Relaxed structures: Pt3NiSi4

In Pt3NiSi4, a fraction x of the Ni atoms was replaced by Pd. Every composition used one cell of 16 atoms with 2 of these sites, and the atoms and the lattice relaxed.

Pt3NiSi4 (Pmc21), relaxed in PBEsol (SIESTA):
{"group": "Pmc2_1", "cell": {"a": 3.536, "b": 11.773, "c": 5.469}, "sites": [["Ni", "2a", 0, 0.2217, 0.0032], ["Pt", "2a", 0, 0.2762, 0.5046], ["Pt", "2b", 0.5, 0.0329, 0.9942], ["Pt", "2b", 0.5, 0.4688, 0.5046], ["Si", "2a", 0, 0.0862, 0.6831], ["Si", "2a", 0, 0.4098, 0.1669], ["Si", "2b", 0.5, 0.1717, 0.3074], ["Si", "2b", 0.5, 0.3274, 0.8359]]}

Pt6NiPdSi8 (Pm), relaxed in PBEsol (SIESTA):
{"group": "Pm", "cell": {"a": 5.536, "b": 3.542, "c": 11.868, "beta": 90.14}, "sites": [["Ni", "1a", 0.0014, 0, 0.7787], ["Pd", "1a", 0.5029, 0, 0.2199], ["Pt", "1a", 0.0022, 0, 0.2775], ["Pt", "1a", 0.5028, 0, 0.7233], ["Pt", "1b", 0.001, 0.5, 0.4721], ["Pt", "1b", 0.4971, 0.5, 0.0274], ["Pt", "1b", 0.5031, 0.5, 0.533], ["Pt", "1b", 0.9955, 0.5, 0.9633], ["Si", "1a", 0.1639, 0, 0.5934], ["Si", "1a", 0.1775, 0, 0.0811], ["Si", "1a", 0.6775, 0, 0.4172], ["Si", "1a", 0.6832, 0, 0.9113], ["Si", "1b", 0.3099, 0.5, 0.8277], ["Si", "1b", 0.3235, 0.5, 0.336], ["Si", "1b", 0.825, 0.5, 0.1634], ["Si", "1b", 0.8336, 0.5, 0.6746]]}

Pt3PdSi4 (Pmc21), relaxed in PBE (VASP):
{"group": "Pmc2_1", "cell": {"a": 3.593, "b": 12.064, "c": 5.646}, "sites": [["Pd", "2a", 0, 0.2217, 0.9981], ["Pt", "2a", 0, 0.2762, 0.497], ["Pt", "2b", 0.5, 0.0298, 0.0027], ["Pt", "2b", 0.5, 0.4714, 0.5021], ["Si", "2a", 0, 0.0834, 0.6802], ["Si", "2a", 0, 0.415, 0.1786], ["Si", "2b", 0.5, 0.1647, 0.3242], ["Si", "2b", 0.5, 0.3343, 0.8171]]}

Pt3PdSi4 (Pmc21), relaxed in PBEsol (SIESTA):
{"group": "Pmc2_1", "cell": {"a": 3.558, "b": 11.958, "c": 5.593}, "sites": [["Pd", "2a", 0, 0.2202, 0.0017], ["Pt", "2a", 0, 0.2776, 0.5006], ["Pt", "2b", 0.5, 0.0308, 0.999], ["Pt", "2b", 0.5, 0.4701, 0.4991], ["Si", "2a", 0, 0.0836, 0.6777], ["Si", "2a", 0, 0.4149, 0.1758], ["Si", "2b", 0.5, 0.1651, 0.3253], ["Si", "2b", 0.5, 0.3339, 0.8209]]}
